Relaxed structures: Ti3Co3GeSi2

In Ti3Co3GeSi2, every Ti atom was replaced by Nb or Hf. Each began in the structure of Ti3Co3GeSi2, and the atoms and the lattice relaxed within its symmetry.

Ti3Co3GeSi2 (P-6), relaxed in PBEsol (GPAW):
{"group": "P-6", "cell": {"a": 6.025, "c": 3.674}, "sites": [["Co", "3j", 0.4311, 0.3416, 0], ["Ge", "1a", 0, 0, 0], ["Si", "1c", "1/3", "2/3", 0], ["Si", "1f", "2/3", "1/3", 0.5], ["Ti", "3k", 0.0992, 0.339, 0.5]]}

Ti3Co3GeSi2 (P-6), relaxed in rVV10 (VASP):
{"group": "P-6", "cell": {"a": 6.119, "c": 3.707}, "sites": [["Co", "3j", 0.4316, 0.3432, 0], ["Ge", "1a", 0, 0, 0], ["Si", "1c", "1/3", "2/3", 0], ["Si", "1f", "2/3", "1/3", 0.5], ["Ti", "3k", 0.0983, 0.3405, 0.5]]}

Nb3Co3GeSi2 (P-6), spin-polarized, relaxed in PBEsol (GPAW):
{"group": "P-6", "cell": {"a": 6.165, "c": 3.655}, "sites": [["Co", "3j", 0.4285, 0.3402, 0], ["Ge", "1a", 0, 0, 0], ["Nb", "3k", 0.0857, 0.3384, 0.5], ["Si", "1c", "1/3", "2/3", 0], ["Si", "1f", "2/3", "1/3", 0.5]]}

Nb3Co3GeSi2 (P-6), spin-polarized, relaxed in rVV10 (VASP):
{"group": "P-6", "cell": {"a": 6.257, "c": 3.707}, "sites": [["Co", "3j", 0.4295, 0.3408, 0], ["Ge", "1a", 0, 0, 0], ["Nb", "3k", 0.0858, 0.3396, 0.5], ["Si", "1c", "1/3", "2/3", 0], ["Si", "1f", "2/3", "1/3", 0.5]]}

Hf3Co3GeSi2 (P-6), spin-polarized, relaxed in PBEsol (GPAW):
{"group": "P-6", "cell": {"a": 6.257, "c": 3.797}, "sites": [["Co", "3j", 0.4345, 0.3419, 0], ["Ge", "1a", 0, 0, 0], ["Hf", "3k", 0.0937, 0.3379, 0.5], ["Si", "1c", "1/3", "2/3", 0], ["Si", "1f", "2/3", "1/3", 0.5]]}

Hf3Co3GeSi2 (P-6), spin-polarized, relaxed in rVV10 (VASP):
{"group": "P-6", "cell": {"a": 6.368, "c": 3.821}, "sites": [["Co", "3j", 0.4347, 0.3434, 0], ["Ge", "1a", 0, 0, 0], ["Hf", "3k", 0.0918, 0.3389, 0.5], ["Si", "1c", "1/3", "2/3", 0], ["Si", "1f", "2/3", "1/3", 0.5]]}

Hf3Co3GeSi2 (P-6), held on the lattice of Ti3Co3GeSi2, relaxed in PBEsol (GPAW):
{"group": "P-6", "cell": {"a": 6.025, "c": 3.674}, "sites": [["Co", "3j", 0.4338, 0.3408, 0], ["Ge", "1a", 0, 0, 0], ["Hf", "3k", 0.094, 0.3372, 0.5], ["Si", "1c", "1/3", "2/3", 0], ["Si", "1f", "2/3", "1/3", 0.5]]}

Hf3Co3GeSi2 (P-6), held on the lattice of Ti3Co3GeSi2, relaxed in rVV10 (VASP):
{"group": "P-6", "cell": {"a": 6.119, "c": 3.706}, "sites": [["Co", "3j", 0.4342, 0.3418, 0], ["Ge", "1a", 0, 0, 0], ["Hf", "3k", 0.0929, 0.3379, 0.5], ["Si", "1c", "1/3", "2/3", 0], ["Si", "1f", "2/3", "1/3", 0.5]]}
